Relaxed structures: WMoO6

In WMoO6, one O atom in 24 (next to 1 Mo) was replaced by N or F. All runs used one cell of 32 atoms, in which the atoms and the lattice relaxed.

N substituting for O (next to 1 Mo) in WMoO6 (P4/nmm), 1 in 24, spin-polarized, relaxed in PBEsol:
{"group": "I4mm", "cell": {"a": 7.499, "c": 15.94}, "sites": [["Mo", "2a", 0, 0, 0.3534], ["Mo", "2a", 0, 0, 0.858], ["Mo", "4b", 0, 0.5, 0.143], ["N", "2a", 0, 0, 0.2458], ["O", "2a", 0, 0, 0.4999], ["O", "2a", 0, 0, 0.7496], ["O", "2a", 0, 0, 0.9977], ["O", "4b", 0, 0.5, 0.0028], ["O", "4b", 0, 0.5, 0.2512], ["O", "8d", 0, 0.2494, 0.875], ["O", "8d", 0, 0.2504, 0.6266], ["O", "8d", 0, 0.2509, 0.125], ["O", "8d", 0, 0.2529, 0.3732], ["W", "2a", 0, 0, 0.1081], ["W", "2a", 0, 0, 0.6084], ["W", "4b", 0, 0.5, 0.3931]]}

F substituting for O (next to 1 Mo) in WMoO6 (P4/nmm), 1 in 24, relaxed in PBEsol:
{"group": "I4mm", "cell": {"a": 7.518, "c": 15.658}, "sites": [["F", "2a", 0, 0, 0.2492], ["Mo", "2a", 0, 0, 0.3766], ["Mo", "2a", 0, 0, 0.8584], ["Mo", "4b", 0, 0.5, 0.1403], ["O", "2a", 0, 0, 0.4969], ["O", "2a", 0, 0, 0.7457], ["O", "2a", 0, 0, 0.9965], ["O", "4b", 0, 0.5, 0.0009], ["O", "4b", 0, 0.5, 0.2518], ["O", "8d", 0, 0.2482, 0.3743], ["O", "8d", 0, 0.2496, 0.8728], ["O", "8d", 0, 0.2497, 0.6249], ["O", "8d", 0, 0.2499, 0.1256], ["W", "2a", 0, 0, 0.108], ["W", "2a", 0, 0, 0.6152], ["W", "4b", 0, 0.5, 0.3887]]}
